Relaxed structures: Zr2NiS4

A uniaxial stress strained Zr2NiS4 along [010]. Positive strain is tensile. Indices refer to the conventional cell of the ordered crystal (Cm). The atoms and the rest of the lattice relaxed, so that the only stress is the imposed one.

Zr2NiS4 (Cm), relaxed in r2SCAN (VASP):
{"group": "Cm", "cell": {"a": 13.234, "b": 3.687, "c": 6.313, "beta": 118.49}, "sites": [["Ni", "2a", 0.5, 0.5, 0.0002], ["S", "2a", 0.197, 0, 0.1932], ["S", "2a", 0.198, 0.5, 0.6966], ["S", "2a", 0.4507, 0.5, 0.612], ["S", "2a", 0.4556, 0, 0.1252], ["Zr", "2a", 0.3231, 0.5, 0.1503], ["Zr", "2a", 0.3275, 0, 0.666]]}

Zr2NiS4 (Cm), relaxed in PBEsol (VASP):
{"group": "Cm", "cell": {"a": 13.072, "b": 3.637, "c": 6.211, "beta": 118.23}, "sites": [["Ni", "2a", 0.4999, 0.5, 0.9998], ["S", "2a", 0.0422, 0.5, 0.2164], ["S", "2a", 0.0466, 0, 0.705], ["S", "2a", 0.3046, 0, 0.3008], ["S", "2a", 0.3051, 0.5, 0.8016], ["Zr", "2a", 0.1724, 0.5, 0.0108], ["Zr", "2a", 0.1774, 0, 0.5053]]}

Zr2NiS4 (Cm), relaxed in BEEF-vdW (VASP):
{"group": "Cm", "cell": {"a": 13.369, "b": 3.704, "c": 6.334, "beta": 118.22}, "sites": [["Ni", "2a", 0.0005, 0, 0.0009], ["S", "2a", 0.0458, 0.5, 0.2202], ["S", "2a", 0.05, 0, 0.7086], ["S", "2a", 0.3004, 0, 0.2967], ["S", "2a", 0.3021, 0.5, 0.7995], ["Zr", "2a", 0.1705, 0.5, 0.0094], ["Zr", "2a", 0.1789, 0, 0.5045]]}

Zr2NiS4 (Cm), -1.5% uniaxial strain along [010], relaxed in r2SCAN (VASP):
{"group": "Cm", "cell": {"a": 13.245, "b": 3.631, "c": 6.336, "beta": 118.21}, "sites": [["Ni", "2a", 0.4994, 0.5, 0.9977], ["S", "2a", 0.0444, 0.5, 0.215], ["S", "2a", 0.049, 0, 0.7101], ["S", "2a", 0.3023, 0, 0.3013], ["S", "2a", 0.3035, 0.5, 0.8], ["Zr", "2a", 0.1727, 0.5, 0.0115], ["Zr", "2a", 0.1767, 0, 0.5041]]}

Zr2NiS4 (Cm), -1.5% uniaxial strain along [010], relaxed in PBEsol (VASP):
{"group": "Cm", "cell": {"a": 13.083, "b": 3.582, "c": 6.233, "beta": 117.93}, "sites": [["Ni", "2a", 0.4993, 0.5, 0.9976], ["S", "2a", 0.042, 0.5, 0.2174], ["S", "2a", 0.0463, 0, 0.7045], ["S", "2a", 0.305, 0, 0.3017], ["S", "2a", 0.3056, 0.5, 0.8023], ["Zr", "2a", 0.1726, 0.5, 0.0111], ["Zr", "2a", 0.1773, 0, 0.5051]]}

Zr2NiS4 (Cm), -1.5% uniaxial strain along [010], relaxed in BEEF-vdW (VASP):
{"group": "Cm", "cell": {"a": 13.381, "b": 3.648, "c": 6.358, "beta": 117.94}, "sites": [["Ni", "2a", 0.4998, 0.5, 0.9981], ["S", "2a", 0.0457, 0.5, 0.2213], ["S", "2a", 0.0497, 0, 0.7082], ["S", "2a", 0.3008, 0, 0.2976], ["S", "2a", 0.3026, 0.5, 0.8002], ["Zr", "2a", 0.1707, 0.5, 0.0099], ["Zr", "2a", 0.1788, 0, 0.5045]]}

Zr2NiS4 (Cm), -3% uniaxial strain along [010], relaxed in r2SCAN (VASP):
{"group": "Cm", "cell": {"a": 13.254, "b": 3.576, "c": 6.36, "beta": 117.91}, "sites": [["Ni", "2a", 0.4987, 0.5, 0.995], ["S", "2a", 0.0442, 0.5, 0.216], ["S", "2a", 0.0488, 0, 0.7097], ["S", "2a", 0.3026, 0, 0.3021], ["S", "2a", 0.304, 0.5, 0.8007], ["Zr", "2a", 0.173, 0.5, 0.0119], ["Zr", "2a", 0.1767, 0, 0.5043]]}

Zr2NiS4 (Cm), -3% uniaxial strain along [010], relaxed in PBEsol (VASP):
{"group": "Cm", "cell": {"a": 13.092, "b": 3.527, "c": 6.257, "beta": 117.62}, "sites": [["Ni", "2a", 0.4987, 0.5, 0.9951], ["S", "2a", 0.0418, 0.5, 0.2184], ["S", "2a", 0.0461, 0, 0.7041], ["S", "2a", 0.3053, 0, 0.3026], ["S", "2a", 0.306, 0.5, 0.8028], ["Zr", "2a", 0.1729, 0.5, 0.0115], ["Zr", "2a", 0.1773, 0, 0.5051]]}

Zr2NiS4 (Cm), -3% uniaxial strain along [010], relaxed in BEEF-vdW (VASP):
{"group": "Cm", "cell": {"a": 13.389, "b": 3.593, "c": 6.382, "beta": 117.62}, "sites": [["Ni", "2a", 0.4991, 0.5, 0.9954], ["S", "2a", 0.0455, 0.5, 0.2224], ["S", "2a", 0.0495, 0, 0.7078], ["S", "2a", 0.3011, 0, 0.2983], ["S", "2a", 0.303, 0.5, 0.8008], ["Zr", "2a", 0.171, 0.5, 0.0104], ["Zr", "2a", 0.1788, 0, 0.5046]]}

Zr2NiS4 (Cm), -4.5% uniaxial strain along [010], relaxed in r2SCAN (VASP):
{"group": "Cm", "cell": {"a": 13.263, "b": 3.521, "c": 6.384, "beta": 117.6}, "sites": [["Ni", "2a", 0.4981, 0.5, 0.9922], ["S", "2a", 0.0441, 0.5, 0.2171], ["S", "2a", 0.0486, 0, 0.7092], ["S", "2a", 0.3029, 0, 0.3028], ["S", "2a", 0.3045, 0.5, 0.8013], ["Zr", "2a", 0.1732, 0.5, 0.0124], ["Zr", "2a", 0.1767, 0, 0.5047]]}

Zr2NiS4 (Cm), -4.5% uniaxial strain along [010], relaxed in PBEsol (VASP):
{"group": "Cm", "cell": {"a": 13.097, "b": 3.473, "c": 6.284, "beta": 117.27}, "sites": [["Ni", "2a", 0.4981, 0.5, 0.9923], ["S", "2a", 0.0416, 0.5, 0.2195], ["S", "2a", 0.0461, 0, 0.704], ["S", "2a", 0.3056, 0, 0.3035], ["S", "2a", 0.3064, 0.5, 0.803], ["Zr", "2a", 0.1732, 0.5, 0.0119], ["Zr", "2a", 0.1772, 0, 0.5055]]}

Zr2NiS4 (Cm), -4.5% uniaxial strain along [010], relaxed in BEEF-vdW (VASP):
{"group": "Cm", "cell": {"a": 13.398, "b": 3.537, "c": 6.407, "beta": 117.3}, "sites": [["Ni", "2a", 0.4984, 0.5, 0.9926], ["S", "2a", 0.0454, 0.5, 0.2236], ["S", "2a", 0.0494, 0, 0.7074], ["S", "2a", 0.3014, 0, 0.2989], ["S", "2a", 0.3035, 0.5, 0.8014], ["Zr", "2a", 0.1712, 0.5, 0.0108], ["Zr", "2a", 0.1789, 0, 0.5049]]}

Zr2NiS4 (Cm), -4.5% uniaxial strain along [010], other dimensions held, relaxed in r2SCAN (VASP):
{"group": "Cm", "cell": {"a": 13.234, "b": 3.521, "c": 6.312, "beta": 118.48}, "sites": [["Ni", "2a", 0.4981, 0.5, 0.007], ["S", "2a", 0.0431, 0.5, 0.8718], ["S", "2a", 0.0468, 0, 0.3904], ["S", "2a", 0.305, 0, 0.3015], ["S", "2a", 0.3051, 0.5, 0.8042], ["Zr", "2a", 0.1734, 0.5, 0.3338], ["Zr", "2a", 0.1767, 0, 0.8479]]}

Zr2NiS4 (Cm), -4.5% uniaxial strain along [010], other dimensions held, relaxed in PBEsol (VASP):
{"group": "Cm", "cell": {"a": 13.072, "b": 3.473, "c": 6.211, "beta": 118.23}, "sites": [["Ni", "2a", 0.4983, 0.5, 0.9894], ["S", "2a", 0.0405, 0.5, 0.2169], ["S", "2a", 0.0439, 0, 0.6971], ["S", "2a", 0.3068, 0.5, 0.8082], ["S", "2a", 0.308, 0, 0.3095], ["Zr", "2a", 0.1733, 0.5, 0.0125], ["Zr", "2a", 0.1773, 0, 0.5061]]}

Zr2NiS4 (Cm), -4.5% uniaxial strain along [010], other dimensions held, relaxed in BEEF-vdW (VASP):
{"group": "Cm", "cell": {"a": 13.374, "b": 3.537, "c": 6.335, "beta": 118.23}, "sites": [["Ni", "2a", 0.4983, 0.5, 0.9895], ["S", "2a", 0.0443, 0.5, 0.2205], ["S", "2a", 0.0475, 0, 0.7012], ["S", "2a", 0.3036, 0, 0.3049], ["S", "2a", 0.3041, 0.5, 0.8065], ["Zr", "2a", 0.1715, 0.5, 0.0115], ["Zr", "2a", 0.1788, 0, 0.5057]]}
